Monoclinic Au2Ni2In2BiSb from first principles

Au2Ni2In2BiSb was derived from CoNiInBi (Pmn21; itself made from NiSi by substitution) by making a 1 + 1 superlattice of Bi and Sb (001) planes ({10-10} on the underlying hexagonal axes), then replacing Co by Au.

How was it computed?
We optimised the atoms and lattice with plane-wave r2SCAN in VASP, keeping the symmetry. For comparison we relaxed it with PBEsol (VASP) and the machine-learned potential PET-OMat-S.

Computing times, on virtual CPUs of a shared Intel Xeon server
Method | k-points | One run
r2SCAN (VASP) | 10×8×6 | not given
r2SCAN (GPAW) | 10×8×6 | 11 min on 8 CPUs
PBEsol (VASP) | 10×8×6 | not given
OFR2 (VASP) | 10×8×6 | not given
PET-OMat-S | n/a | under 1 s on 1 CPU
PBEsol+DMFT (w2dynamics) | 8×6×6 | not given
One run is the wall time to compute the 8-atom cell from scratch, at fixed geometry with those k-points, plus any analysis of its bands, orbitals and charges, which differs between methods. DMFT's k-points and times are for primitive cells, which can have fewer atoms, and one run covers its bands and all the iterations of its loop.

The properties listed below are for a state with no moment on Ni. The density of states is a broadened average over interpolated bands, and can be 20% or more from the value at the Fermi level itself.

Where are the atoms?
Monoclinic, Pm (No. 6), with a = 5.294 Å, b = 4.149 Å, c = 7.504 Å, β = 91.8°
Au 1a (0.767, 0, 0.752), 1b (0.210, 1/2, 0.245)
Ni 1b (0.717, 1/2, 0.285), 1a (0.269, 0, 0.729)
In 1a (0.978, 0, 0.423), 1b (0.055, 1/2, 0.895)
Sb 1b (0.473, 1/2, 0.580)
Bi 1a (0.531, 0, 0.090)

What does the calculation predict?
Method | Formation energy (eV/atom) | Volume per atom (Å³) | Bulk modulus (GPa) | Density of states at E_F (states/eV per atom)
r2SCAN | −0.126 | 20.59 | n/a | 0.50
PBEsol | −0.131 | 20.14 | n/a | 0.52
PET-OMat-S | −0.116 | 21.16 | 84 | n/a

It has no band gap in r2SCAN. Dynamical mean-field theory (PBEsol+DMFT in w2dynamics; U = 8.5 eV and J = 0.93 eV on Ni d; a static U of 2 eV on Sb p) describes the paramagnet at 600 K. Such results depend on U and J, and some true Mott insulators stay metals. The paramagnet is a Fermi liquid. It has a mass enhancement of 1.2 and no large unscreened d moment.

What is known of its stability?
At 0 K, PET-OMat-S finds no imaginary vibration in a supercell of 32 atoms.